Relaxed structures: Mg

In pure Mg, every Mg atom was replaced by Be or Sr. Each began in the structure of Mg, and the atoms and the lattice relaxed within its symmetry.

Mg (P63/mmc), relaxed in PBE+D3 (Quantum ESPRESSO):
{"group": "P6_3/mmc", "cell": {"a": 3.162, "c": 5.105}, "sites": [["Mg", "2c", "1/3", "2/3", 0.25]]}

Sr (P63/mmc), relaxed in PBE (VASP):
{"group": "P6_3/mmc", "cell": {"a": 4.249, "c": 7.068}, "sites": [["Sr", "2c", "1/3", "2/3", 0.25]]}

Sr (P63/mmc), relaxed in PBE+D3 (Quantum ESPRESSO):
{"group": "P6_3/mmc", "cell": {"a": 4.228, "c": 7.022}, "sites": [["Sr", "2c", "1/3", "2/3", 0.25]]}

Sr (P63/mmc), relaxed in LDA (SIESTA):
{"group": "P6_3/mmc", "cell": {"a": 4.024, "c": 6.578}, "sites": [["Sr", "2c", "1/3", "2/3", 0.25]]}
